Relaxed structures: Pd2AuAl

In Pd2AuAl, one Pd atom in 16 was replaced by Li, Cu or Cd. All runs used one cell of 32 atoms, in which the atoms and the lattice relaxed.

Pd2AuAl (P4/mmm), relaxed in r2SCAN:
{"group": "P4/mmm", "cell": {"a": 2.933, "c": 7.029}, "sites": [["Al", "1d", 0.5, 0.5, 0.5], ["Au", "1c", 0.5, 0.5, 0], ["Pd", "2g", 0, 0, 0.2839]]}

Pd2AuAl (P4/mmm), relaxed in PBEsol:
{"group": "P4/mmm", "cell": {"a": 2.912, "c": 6.988}, "sites": [["Al", "1d", 0.5, 0.5, 0.5], ["Au", "1c", 0.5, 0.5, 0], ["Pd", "2g", 0, 0, 0.2819]]}

Li substituting for Pd in Pd2AuAl (P4/mmm), 1 in 16, relaxed in r2SCAN:
{"group": "I4mm", "cell": {"a": 8.305, "c": 14.017}, "sites": [["Al", "8d", 0, 0.2503, 0.7501], ["Al", "8d", 0, 0.2514, 0.252], ["Au", "8d", 0, 0.2483, 0.5015], ["Au", "8d", 0, 0.2513, 0.0008], ["Li", "2a", 0, 0, 0.1135], ["Pd", "2a", 0, 0, 0.3556], ["Pd", "2a", 0, 0, 0.6438], ["Pd", "2a", 0, 0, 0.8582], ["Pd", "4b", 0, 0.5, 0.1425], ["Pd", "4b", 0, 0.5, 0.3592], ["Pd", "8c", 0.2451, 0.2451, 0.1432], ["Pd", "8c", 0.2496, 0.2496, 0.8588]]}

Li substituting for Pd in Pd2AuAl (P4/mmm), 1 in 16, relaxed in PBEsol:
{"group": "I4mm", "cell": {"a": 8.25, "c": 13.928}, "sites": [["Al", "8d", 0, 0.2502, 0.7502], ["Al", "8d", 0, 0.2507, 0.2516], ["Au", "8d", 0, 0.2485, 0.5014], ["Au", "8d", 0, 0.2513, 0.0009], ["Li", "2a", 0, 0, 0.1135], ["Pd", "2a", 0, 0, 0.3573], ["Pd", "2a", 0, 0, 0.6428], ["Pd", "2a", 0, 0, 0.8595], ["Pd", "4b", 0, 0.5, 0.1416], ["Pd", "4b", 0, 0.5, 0.3599], ["Pd", "8c", 0.246, 0.246, 0.1423], ["Pd", "8c", 0.2498, 0.2498, 0.8596]]}

Cu substituting for Pd in Pd2AuAl (P4/mmm), 1 in 16, relaxed in r2SCAN:
{"group": "I4mm", "cell": {"a": 8.278, "c": 14.059}, "sites": [["Al", "8d", 0, 0.2483, 0.2507], ["Al", "8d", 0, 0.2506, 0.7495], ["Au", "8d", 0, 0.2486, 0.0006], ["Au", "8d", 0, 0.2501, 0.5011], ["Cu", "2a", 0, 0, 0.1299], ["Pd", "2a", 0, 0, 0.3584], ["Pd", "2a", 0, 0, 0.6426], ["Pd", "2a", 0, 0, 0.8565], ["Pd", "4b", 0, 0.5, 0.1425], ["Pd", "4b", 0, 0.5, 0.3585], ["Pd", "8c", 0.2454, 0.2454, 0.1426], ["Pd", "8c", 0.2499, 0.2499, 0.8582]]}

Cu substituting for Pd in Pd2AuAl (P4/mmm), 1 in 16, relaxed in PBEsol:
{"group": "I4mm", "cell": {"a": 8.228, "c": 13.953}, "sites": [["Al", "8d", 0, 0.248, 0.2505], ["Al", "8d", 0, 0.2506, 0.7496], ["Au", "8d", 0, 0.2489, 0.0005], ["Au", "8d", 0, 0.2502, 0.5011], ["Cu", "2a", 0, 0, 0.1285], ["Pd", "2a", 0, 0, 0.3598], ["Pd", "2a", 0, 0, 0.6418], ["Pd", "2a", 0, 0, 0.8577], ["Pd", "4b", 0, 0.5, 0.1417], ["Pd", "4b", 0, 0.5, 0.3594], ["Pd", "8c", 0.246, 0.246, 0.1416], ["Pd", "8c", 0.2499, 0.2499, 0.3591]]}

Cd substituting for Pd in Pd2AuAl (P4/mmm), 1 in 16, relaxed in r2SCAN:
{"group": "I4mm", "cell": {"a": 8.294, "c": 14.267}, "sites": [["Al", "8d", 0, 0.2493, 0.7501], ["Al", "8d", 0, 0.2538, 0.2545], ["Au", "8d", 0, 0.2469, 0.5025], ["Au", "8d", 0, 0.2604, 0.9959], ["Cd", "2a", 0, 0, 0.1169], ["Pd", "2a", 0, 0, 0.358], ["Pd", "2a", 0, 0, 0.6446], ["Pd", "2a", 0, 0, 0.8575], ["Pd", "4b", 0, 0.5, 0.1439], ["Pd", "4b", 0, 0.5, 0.3577], ["Pd", "8c", 0.245, 0.245, 0.1439], ["Pd", "8c", 0.2497, 0.2497, 0.358]]}

Cd substituting for Pd in Pd2AuAl (P4/mmm), 1 in 16, relaxed in PBEsol:
{"group": "I4mm", "cell": {"a": 8.242, "c": 14.155}, "sites": [["Al", "8d", 0, 0.2491, 0.75], ["Al", "8d", 0, 0.2532, 0.2543], ["Au", "8d", 0, 0.2474, 0.5022], ["Au", "8d", 0, 0.2601, 0.9963], ["Cd", "2a", 0, 0, 0.1174], ["Pd", "2a", 0, 0, 0.3597], ["Pd", "2a", 0, 0, 0.6431], ["Pd", "2a", 0, 0, 0.8591], ["Pd", "4b", 0, 0.5, 0.1429], ["Pd", "4b", 0, 0.5, 0.3584], ["Pd", "8c", 0.2457, 0.2457, 0.1428], ["Pd", "8c", 0.2497, 0.2497, 0.3589]]}
